Relaxed structures: GaAlSb2

The amount of Te in GaAlSb2 was varied, by putting it in place of one Sb atom in cells of 32, 20 and 12 atoms. In each cell the atoms and the lattice relaxed.

GaAlSb2 (C222), relaxed in r2SCAN (our DFT code):
{"group": "C222", "cell": {"a": 3.139, "b": 7.727, "c": 7.741}, "sites": [["Al", "2b", 0, 0.5, 0], ["Ga", "2d", 0, 0, 0.5], ["Sb", "4k", 0.25, 0.25, 0.7571]]}

GaAlSb2 (C222), relaxed in PBEsol (our DFT code):
{"group": "C222", "cell": {"a": 3.089, "b": 7.689, "c": 7.703}, "sites": [["Al", "2b", 0, 0.5, 0], ["Ga", "2d", 0, 0, 0.5], ["Sb", "4k", 0.25, 0.25, 0.7557]]}

GaAlSb2 (C222), relaxed in N12 (VASP):
{"group": "C222", "cell": {"a": 3.027, "b": 7.594, "c": 7.639}, "sites": [["Al", "2b", 0, 0.5, 0], ["Ga", "2d", 0, 0, 0.5], ["Sb", "4k", 0.25, 0.25, 0.7569]]}

GaAlSb2 (C222), relaxed in HSE06 (our DFT code):
{"group": "C222", "cell": {"a": 3.174, "b": 7.643, "c": 7.664}, "sites": [["Al", "2b", 0, 0.5, 0], ["Ga", "2d", 0, 0, 0.5], ["Sb", "4k", 0.25, 0.25, 0.7575]]}

GaAlSb2 (C222), relaxed in rev-vdW-DF2 (CP2K):
{"group": "C222", "cell": {"a": 3.196, "b": 7.834, "c": 7.883}, "sites": [["Al", "2b", 0, 0.5, 0], ["Ga", "2d", 0, 0, 0.5], ["Sb", "4k", 0.25, 0.25, 0.7606]]}

Te substituting for Sb in GaAlSb2 (C222), 6.25% Te, relaxed in r2SCAN (our DFT code):
32
Lattice="-6.3908 -7.694 0 -6.3635 7.673 0 6.3771 0.0105 -7.7319" pbc="T T T"
Al -0.047 -3.818 -7.726
Al -4.743 -0.031 -7.726
Al 1.935 0.028 -7.711
Al 4.789 0.004 -7.719
Al -3.188 3.84 -7.719
Al -0.334 3.816 -7.711
Sb -5.584 -2.009 -5.974
Sb 0.794 -1.841 -5.974
Sb -0.85 1.791 -5.857
Sb 2.451 2.054 -5.857
Sb -0.821 -5.814 -5.823
Sb -3.969 1.965 -5.823
Sb -2.381 5.759 -5.783
Sb -2.395 -1.925 -5.737
Ga -4.984 -3.847 -3.87
Ga -1.397 -3.838 -3.86
Ga -6.242 -0.092 -3.918
Ga -3.393 -0.011 -3.86
Ga 0.195 -0.003 -3.87
Ga 3.023 -0.003 -3.868
Ga -1.422 3.847 -3.868
Ga -4.911 3.915 -3.918
Sb -8.837 1.944 -1.973
Sb -2.316 1.879 -1.973
Sb -3.975 -1.987 -1.903
Sb -0.815 -1.862 -1.903
Sb -7.217 -1.82 -1.85
Sb -3.936 5.643 -1.85
Sb -5.59 -5.772 -1.81
Te -5.577 1.912 -1.728
Al -9.252 -3.867 -0.005
Al -8.292 -0.003 -0.005

Te substituting for Sb in GaAlSb2 (C222), 6.25% Te, relaxed in PBEsol (our DFT code):
32
Lattice="-6.2698 -7.6574 0 -6.2434 7.6369 0 6.2566 0.0103 -7.6899" pbc="T T T"
Al -0.012 -3.815 -7.681
Al 3.06 -3.816 -7.676
Al -4.687 -0.016 -7.681
Al 1.835 0.019 -7.676
Al 4.754 0.005 -7.676
Al -0.265 3.807 -7.676
Sb -5.467 -1.99 -5.897
Sb 0.768 -1.842 -5.897
Sb -0.795 -5.743 -5.781
Sb -0.795 1.82 -5.815
Sb -3.904 1.911 -5.781
Sb 2.366 2.006 -5.815
Sb -2.336 5.732 -5.786
Sb -2.35 -1.916 -5.747
Ga -6.213 -0.085 -3.898
Ga -4.729 3.89 -3.898
Ga -4.815 -3.826 -3.837
Ga -1.505 -3.822 -3.84
Ga -3.194 -0.009 -3.84
Ga 0.116 -0.005 -3.837
Ga 3.055 -0.002 -3.846
Ga -1.485 3.828 -3.846
Sb -3.909 -1.943 -1.911
Sb -0.79 -1.888 -1.911
Sb -8.649 1.926 -1.922
Sb -2.294 1.879 -1.922
Sb -5.484 -5.744 -1.845
Sb -7.055 -1.86 -1.844
Te -5.471 1.903 -1.787
Sb -3.888 5.665 -1.844
Al -9.18 -3.844 -0.002
Al -8.033 -0.008 -0.002

Te substituting for Sb in GaAlSb2 (C222), 6.25% Te, relaxed in N12 (VASP):
32
Lattice="-6.1297 -7.5649 0 -6.1119 7.5512 0 6.1208 0.0068 -7.6278" pbc="T T T"
Al -2.948 -3.792 -7.62
Al 0.015 -3.792 -7.62
Al 3.03 -3.791 -7.619
Al -4.61 0.007 -7.62
Al -1.647 0.008 -7.62
Al 1.627 0.026 -7.624
Al 4.616 0.02 -7.619
Al -0.092 3.754 -7.624
Sb -5.339 -1.945 -5.828
Sb -2.298 -1.892 -5.754
Sb 0.744 -1.839 -5.828
Sb -0.764 1.846 -5.783
Sb 2.298 1.935 -5.783
Sb -2.289 5.666 -5.778
Sb -0.773 -5.658 -5.742
Sb -3.822 1.873 -5.742
Ga -6.143 -0.097 -3.874
Ga -4.564 3.865 -3.874
Ga -4.603 -3.769 -3.801
Ga -1.561 -3.768 -3.805
Ga -3.034 -0.017 -3.805
Ga 0.008 -0.016 -3.801
Ga 2.993 -0.021 -3.817
Ga -1.459 3.802 -3.817
Sb -5.362 -5.674 -1.856
Sb -3.824 -1.887 -1.853
Sb -0.771 -1.897 -1.853
Sb -8.452 1.882 -1.875
Sb -2.255 1.885 -1.875
Sb -6.887 -1.862 -1.807
Te -5.353 1.884 -1.832
Sb -3.82 5.629 -1.807

Te substituting for Sb in GaAlSb2 (C222), 6.25% Te, relaxed in HSE06 (our DFT code):
32
Lattice="-6.3377 -7.6814 0 -6.3075 7.6579 0 6.3226 0.0118 -7.7259" pbc="T T T"
Al -0.043 -3.823 -7.718
Al 3.137 -3.823 -7.709
Al -4.707 -0.021 -7.718
Al 1.835 0.024 -7.71
Al 4.759 0.003 -7.709
Al -0.247 3.813 -7.71
Sb -5.524 -1.993 -5.953
Sb 0.774 -1.851 -5.953
Sb -0.825 1.822 -5.864
Sb 2.413 2.016 -5.864
Sb -0.819 -5.774 -5.832
Sb -2.375 -1.922 -5.782
Sb -3.931 1.931 -5.832
Sb -2.36 5.748 -5.815
Ga -4.864 -3.839 -3.858
Ga -1.5 -3.835 -3.856
Ga -6.268 -0.094 -3.921
Ga -3.25 -0.008 -3.856
Ga 0.114 -0.005 -3.858
Ga 3.069 -0.002 -3.864
Ga -1.481 3.84 -3.864
Ga -4.789 3.909 -3.921
Sb -3.939 -1.955 -1.89
Sb -0.81 -1.888 -1.89
Sb -8.754 1.931 -1.922
Sb -2.303 1.883 -1.922
Sb -5.544 -5.763 -1.817
Sb -7.144 -1.855 -1.839
Te -5.529 1.907 -1.768
Sb -3.913 5.67 -1.839
Al -9.27 -3.859 -0.004
Al -8.125 -0.008 -0.004

Te substituting for Sb in GaAlSb2 (C222), 6.25% Te, relaxed in rev-vdW-DF2 (CP2K):
32
Lattice="-6.4865 -7.8009 0 -6.462 7.7824 0 6.4742 0.0093 -7.8705" pbc="T T T"
Al -3.011 -3.913 -7.868
Al -0.113 -3.884 -7.859
Al -4.749 -0.019 -7.859
Al -1.851 0.01 -7.868
Al 1.906 0.029 -7.856
Al 4.813 0.007 -7.864
Al -3.189 3.891 -7.864
Al -0.282 3.869 -7.856
Sb -5.654 -2.02 -6.111
Sb 0.792 -1.882 -6.111
Sb -0.834 -5.902 -5.959
Sb -0.846 1.838 -5.969
Sb -4.027 1.999 -5.959
Sb 2.47 2.06 -5.969
Sb -2.431 -1.951 -5.877
Sb -2.419 5.84 -5.933
Ga -6.362 -0.1 -3.987
Ga -4.962 3.979 -3.987
Ga -5.093 -3.899 -3.927
Ga -1.454 -3.898 -3.932
Ga -3.407 -0.004 -3.932
Ga 0.231 -0.004 -3.927
Ga 3.164 -0.015 -3.937
Ga -1.539 3.913 -3.937
Sb -2.361 1.915 -1.971
Sb -8.963 1.964 -1.971
Sb -4.029 -2.014 -1.91
Sb -7.32 -1.865 -1.863
Sb -0.833 -1.889 -1.91
Sb -4.003 5.744 -1.863
Sb -5.674 -5.852 -1.794
Te -5.662 1.94 -1.774

Te substituting for Sb in GaAlSb2 (C222), 10% Te, relaxed in r2SCAN (our DFT code):
20
Lattice="-0.0073 7.6604 0 0 0 7.706 8.0717 3.8228 0" pbc="T T T"
Al 3.434 3.789 0.016
Al 6.25 3.863 0.016
Al 7.709 7.648 0.013
Al 1.967 7.664 0.013
Al 4.838 7.656 0.042
Sb 0.802 5.745 1.666
Sb 2.375 2.026 1.903
Sb 7.308 5.626 1.903
Sb 3.99 5.784 1.942
Sb 5.686 9.528 1.942
Ga 4.842 3.826 3.798
Ga 1.395 3.926 3.829
Ga 0.209 7.563 3.829
Ga 6.663 7.62 3.843
Ga 3.013 7.692 3.843
Sb 2.508 5.642 5.837
Sb 5.507 5.78 5.754
Sb 4.169 9.532 5.754
Sb 7.168 9.67 5.837
Te 0.806 1.914 6.013

Te substituting for Sb in GaAlSb2 (C222), 10% Te, relaxed in PBEsol (our DFT code):
20
Lattice="-0.0032 7.6297 0 0 0 7.6825 7.8649 3.8115 0" pbc="T T T"
Al 3.271 3.792 0.01
Al 6.166 3.834 0.01
Al 1.845 7.64 0.012
Al 4.717 7.628 0.022
Al 7.588 7.615 0.012
Sb 0.784 5.722 1.707
Sb 2.348 1.982 1.915
Sb 7.088 5.644 1.915
Sb 3.924 5.742 1.923
Sb 5.51 9.514 1.923
Ga 4.718 3.813 3.822
Ga 1.406 3.895 3.803
Ga 0.162 7.549 3.803
Ga 3.055 7.634 3.842
Ga 6.378 7.621 3.842
Sb 2.388 5.651 5.804
Sb 5.414 5.744 5.757
Sb 4.02 9.511 5.757
Sb 7.046 9.605 5.804
Te 0.786 1.907 5.935

Te substituting for Sb in GaAlSb2 (C222), 10% Te, relaxed in N12 (VASP):
20
Lattice="-0.003 7.5493 0 0 0 7.6334 7.6758 3.7714 0" pbc="T T T"
Al 3.115 3.754 0.017
Al 6.094 3.792 0.017
Al 4.603 7.547 0.015
Al 7.502 7.507 0.005
Al 1.705 7.588 0.005
Sb 0.765 5.662 1.698
Sb 2.299 1.931 1.913
Sb 6.911 5.614 1.913
Sb 3.837 5.659 1.87
Sb 5.37 9.436 1.87
Ga 4.605 3.773 3.808
Ga 1.398 3.881 3.77
Ga 0.133 7.442 3.77
Ga 3.102 7.535 3.822
Ga 6.105 7.559 3.822
Te 0.767 1.887 5.843
Sb 2.318 5.627 5.783
Sb 5.302 5.659 5.764
Sb 3.905 9.435 5.764
Sb 6.889 9.468 5.783

Te substituting for Sb in GaAlSb2 (C222), 10% Te, relaxed in HSE06 (our DFT code):
20
Lattice="-0.003 7.6488 0 0 0 7.7067 7.9892 3.8215 0" pbc="T T T"
Al 3.342 3.78 0.017
Al 6.244 3.866 0.017
Al 4.791 7.647 0.048
Al 7.699 7.632 0.006
Al 1.884 7.662 0.006
Sb 0.797 5.736 1.679
Sb 2.35 1.995 1.9
Sb 7.235 5.65 1.9
Sb 3.958 5.757 1.915
Sb 5.625 9.537 1.915
Ga 4.793 3.823 3.805
Ga 1.435 3.927 3.828
Ga 0.158 7.545 3.828
Ga 6.506 7.62 3.842
Ga 3.077 7.674 3.842
Sb 5.453 5.764 5.784
Sb 4.13 9.53 5.784
Sb 2.476 5.66 5.85
Sb 7.107 9.634 5.85
Te 0.798 1.912 5.985

Te substituting for Sb in GaAlSb2 (C222), 16.7% Te, relaxed in r2SCAN (our DFT code):
12
Lattice="4.95 3.8147 0 -4.9344 3.796 0 0 0 7.6915" pbc="T T T"
Al -3.011 3.808 0.032
Al -0.268 3.796 0.032
Al 3.303 3.812 0.011
Sb 0.835 5.71 1.684
Sb -0.786 1.829 1.966
Sb 2.441 1.979 1.966
Ga -4.544 3.769 3.76
Ga 1.264 3.836 3.76
Ga -1.64 3.802 3.875
Sb 2.303 5.617 5.752
Sb -0.632 5.802 5.752
Te 0.828 1.904 6.024

Te substituting for Sb in GaAlSb2 (C222), 16.7% Te, relaxed in PBEsol (our DFT code):
12
Lattice="4.742 3.8216 0 -4.7359 3.8145 0 0 0 7.7099" pbc="T T T"
Al -2.971 3.813 0.024
Al -0.182 3.82 0.024
Sb 0.794 5.728 1.757
Sb -0.789 1.847 1.937
Sb 2.372 1.972 1.937
Ga -4.442 3.802 3.803
Ga 1.289 3.832 3.803
Ga -1.577 3.817 3.882
Sb 2.259 5.652 5.775
Sb -0.671 5.803 5.775
Te 0.791 1.91 5.984
Al 3.162 3.82 7.704

Te substituting for Sb in GaAlSb2 (C222), 16.7% Te, relaxed in N12 (VASP):
12
Lattice="4.6435 3.7783 0 -4.6337 3.7662 0 0 0 7.6467" pbc="T T T"
Al -2.936 3.775 0.012
Al -0.146 3.766 0.012
Al 3.097 3.776 0.016
Sb 0.78 5.659 1.73
Sb -0.763 1.831 1.909
Sb 2.314 1.943 1.909
Ga -4.359 3.73 3.774
Ga 1.276 3.81 3.774
Ga -1.541 3.77 3.853
Sb 2.236 5.587 5.753
Sb -0.675 5.732 5.753
Te 0.776 1.887 5.915

Te substituting for Sb in GaAlSb2 (C222), 16.7% Te, relaxed in HSE06 (our DFT code):
12
Lattice="4.865 3.8142 0 -4.8555 3.8031 0 0 0 7.7064" pbc="T T T"
Al -3.001 3.817 0.03
Al -0.229 3.797 0.03
Al 3.245 3.812 0.003
Sb 0.817 5.714 1.701
Sb -0.786 1.837 1.94
Sb 2.411 1.973 1.94
Ga -4.543 3.774 3.777
Ga 1.312 3.84 3.777
Ga -1.615 3.807 3.883
Sb 2.273 5.632 5.785
Sb -0.639 5.796 5.785
Te 0.812 1.905 6.025
